TiCrO4 (Cmmm)

The starting structure is that of CrO2 (P4_2/mnm), with 1/2 of the Cr replaced by Ti in one ordered arrangement.

Quantum ESPRESSO relaxed the cell in PBEsol, with GBRV 1.5 ultrasoft PBEsol pseudopotentials, cutoffs of 40 Ry for the orbitals and 320 Ry for the density, and Gaussian smearing of 0.1 eV. A copy was also relaxed with the machine-learned potential PET-OMat-S.

Computing times, on virtual CPUs of a shared server
Method | k-points | One run
PBEsol (Quantum ESPRESSO) | 9×9×14 | 1.9 min on 8 CPUs
PET-OMat-S | n/a | under 1 s on 1 CPU
One run is the wall time to compute the 6-atom cell from scratch, at fixed geometry with those k-points, plus any analysis of its bands, orbitals and charges, which differs between methods.

The density of states is a broadened average over interpolated bands, and can be 20% or more from the value at the Fermi level itself. PBEsol often misses the gap of magnetic compounds like this one. Bulk TiCrO4 was computed with parallel spins. At its relaxed geometry under PBEsol, one antiparallel start ends about 160 meV per magnetic atom higher, and no other order was tried.

The crystal is orthorhombic, Cmmm (No. 65), with a = 6.375 Å, b = 6.404 Å, c = 2.904 Å. Its sites are O 4i (0, 0.190, 0), 4h (0.300, 0, 1/2); Ti 2b (0, 1/2, 0); Cr 2d (0, 0, 1/2).

Formation energy (eV/atom): PBEsol gives −2.521
Spin moment per atom (μB): PBEsol gives 0.33
Volume per atom (Å³): PBEsol gives 9.88, PET-OMat-S gives 10.36
Density of states at E_F (states/eV per atom): PBEsol gives 0.30

It has no band gap in PBEsol, and the states at the Fermi level are mainly Cr d and O p.

At 0 K, PET-OMat-S finds it unstable, with imaginary vibration at the zone centre (down to 254i cm⁻¹).